Relaxed structures: AsSbCl3I3

Sheets with different numbers of (0001) layers were taken from layered AsSbCl3I3, stacked as in the bulk. Indices refer to the conventional cell of the ordered crystal (P3). Each sheet stands free in vacuum, and its atoms and in-plane lattice relaxed.

AsSbCl3I3 (P3), relaxed in r2SCAN+D3(BJ) (VASP):
{"group": "P3", "cell": {"a": 7.456, "c": 6.242}, "sites": [["As", "1b", "1/3", "2/3", 0.9333], ["Cl", "3d", 0.0694, 0.4137, 0.7516], ["I", "3d", 0.3317, 0.3016, 0.2604], ["Sb", "1a", 0, 0, 0.0307]]}

A sheet of AsSbCl3I3 (P3), 1 layer, relaxed in r2SCAN+D3(BJ) (VASP):
8
Lattice="7.3695 0 0 -3.6847 6.3822 0 0 0 16.1779" pbc="T T F"
I 2.572 0.013 6.4
I 6.072 2.221 6.4
I 2.41 4.148 6.4
Sb 3.685 2.127 7.802
As 0 0 8.681
Cl 5.44 0.02 9.793
Cl 0.982 1.661 9.793
Cl 4.632 4.701 9.793

A sheet of AsSbCl3I3 (P3), 1 layer, relaxed in PBE+D3(BJ) (VASP):
8
Lattice="7.1601 0 0 -3.58 6.2008 0 0 0 16.1779" pbc="T T F"
I -1.203 2.096 6.451
I 2.367 4.111 6.451
I -1.164 6.195 6.451
Sb 3.58 2.067 7.978
As 0 0 8.536
Cl 5.19 0.058 9.732
Cl 1.035 1.677 9.732
Cl 4.515 4.465 9.732

A sheet of AsSbCl3I3 (P3), 2 layers, relaxed in r2SCAN+D3(BJ) (VASP):
16
Lattice="7.3845 0 0 -3.6923 6.3952 0 0 0 22.5162" pbc="T T F"
I 2.601 0.02 6.369
I 6.067 2.243 6.369
I 2.409 4.132 6.369
Sb 3.692 2.132 7.796
As 0 0 8.549
Cl 0.928 1.7 9.664
Cl -2.684 4.742 9.664
Cl 1.756 6.349 9.664
I -1.313 2.283 12.843
I 2.372 4.116 12.843
I -1.058 6.391 12.843
Sb 3.692 2.132 14.253
As 0 0 15.062
Cl 5.459 0.007 16.182
Cl 0.969 1.664 16.182
Cl 4.649 4.724 16.182

A sheet of AsSbCl3I3 (P3), 2 layers, relaxed in PBE+D3(BJ) (VASP):
16
Lattice="7.1477 0 0 -3.5738 6.1901 0 0 0 22.5162" pbc="T T F"
I 2.418 0.008 6.441
I 5.932 2.09 6.441
I 2.372 4.092 6.441
Sb 3.574 2.063 8.017
As 0 0 8.443
Cl 5.159 0.001 9.647
Cl 0.995 1.721 9.647
Cl 4.567 4.468 9.647
I -1.202 2.126 12.845
I 2.334 4.086 12.845
I -1.131 6.168 12.845
Sb 3.574 2.063 14.377
As 0 0 14.897
Cl 5.181 0.045 16.101
Cl 1.022 1.68 16.101
Cl 4.518 4.465 16.101
